AgCu2Al3 (P4/mmm)

AgCu2Al3 was modelled from PtCu2Al3 (P4/mmm; itself made from AlCu by substitution) by replacing Pt by Ag.

PBEsol: plane-wave DFT (VASP), gave the structure
PET-OMat-S: machine-learned potential, relaxed for itself

Computing times, on virtual CPUs of a shared server
Method | k-points | One run
PBEsol (VASP) | 13×13×5 | 96 s on 1 CPU
PET-OMat-S | n/a | under 1 s on 1 CPU
One run is the wall time to compute the 6-atom cell from scratch, at fixed geometry with those k-points, plus any analysis of its bands, orbitals and charges, which differs between methods.

The cell's proportions changed by 41% as it relaxed. The density of states is a broadened average over interpolated bands, and can be 20% or more from the value at the Fermi level itself.

Property | Method and value
Formation energy (eV/atom) | PBEsol gives −0.119, PET-OMat-S gives −0.119
Volume per atom (Å³) | PBEsol gives 14.12, PET-OMat-S gives 14.50
Bulk modulus (GPa) | PET-OMat-S gives 101
Density of states at E_F (states/eV per atom) | PBEsol gives 0.34

It has no band gap in PBEsol. The force field EAM has no result, as it relaxes the crystal to another structure.

At 0 K, PET-OMat-S finds no imaginary vibration in a supercell of 24 atoms.

data_AgCu2Al3
_symmetry_space_group_name_H-M 'P4/mmm'
_symmetry_Int_Tables_number 123
_cell_length_a 2.82
_cell_length_b 2.82
_cell_length_c 10.65
_cell_angle_alpha 90
_cell_angle_beta 90
_cell_angle_gamma 90
loop_
_atom_site_label
_atom_site_fract_x
_atom_site_fract_y
_atom_site_fract_z
Al1 0 0 0.1916
Al2 0 0 0.5
Cu1 0.5 0.5 0.3445
Ag1 0.5 0.5 0